Relaxed structures: Ga2SbS4

In Ga2SbS4, one Sb atom in 4 was replaced by Ge or As. All runs used one cell of 28 atoms, in which the atoms and the lattice relaxed.

Ga2SbS4 (I4/m), relaxed in PBEsol (VASP):
{"group": "I4/m", "cell": {"a": 7.199, "c": 6.031}, "sites": [["Ga", "4d", 0, 0.5, 0.25], ["S", "8h", 0.162, 0.6776, 0.5], ["Sb", "2a", 0, 0, 0]]}

Ge substituting for Sb in Ga2SbS4 (I4/m), 1 in 4, relaxed in r2SCAN (VASP):
{"group": "I4/m", "cell": {"a": 10.435, "c": 12.159}, "sites": [["Ga", "16i", 0.2482, 0.7507, 0.1244], ["Ge", "2a", 0, 0, 0], ["S", "8h", 0.084, 0.2456, 0], ["S", "8h", 0.0854, 0.2514, 0.5], ["S", "16i", 0.0856, 0.7505, 0.2516], ["Sb", "2b", 0, 0, 0.5], ["Sb", "4d", 0, 0.5, 0.25]]}

Ge substituting for Sb in Ga2SbS4 (I4/m), 1 in 4, relaxed in PBEsol (VASP):
{"group": "I4/m", "cell": {"a": 10.163, "c": 12.046}, "sites": [["Ga", "16i", 0.2477, 0.7508, 0.1243], ["Ge", "2a", 0, 0, 0], ["S", "8h", 0.0784, 0.2525, 0], ["S", "8h", 0.0799, 0.2589, 0.5], ["S", "16i", 0.0803, 0.7576, 0.252], ["Sb", "2b", 0, 0, 0.5], ["Sb", "4d", 0, 0.5, 0.25]]}

As substituting for Sb in Ga2SbS4 (I4/m), 1 in 4, relaxed in r2SCAN (VASP):
{"group": "I4/m", "cell": {"a": 10.384, "c": 12.191}, "sites": [["As", "2a", 0, 0, 0], ["Ga", "16i", 0.2457, 0.7531, 0.1247], ["S", "8h", 0.0818, 0.2377, 0], ["S", "8h", 0.0868, 0.2524, 0.5], ["S", "16i", 0.0849, 0.7509, 0.2537], ["Sb", "2b", 0, 0, 0.5], ["Sb", "4d", 0, 0.5, 0.25]]}

As substituting for Sb in Ga2SbS4 (I4/m), 1 in 4, relaxed in PBEsol (VASP):
{"group": "I4/m", "cell": {"a": 10.116, "c": 12.081}, "sites": [["As", "2a", 0, 0, 0], ["Ga", "16i", 0.2451, 0.7529, 0.1249], ["S", "8h", 0.0765, 0.2439, 0], ["S", "8h", 0.0812, 0.26, 0.5], ["S", "16i", 0.0796, 0.7584, 0.2542], ["Sb", "2b", 0, 0, 0.5], ["Sb", "4d", 0, 0.5, 0.25]]}
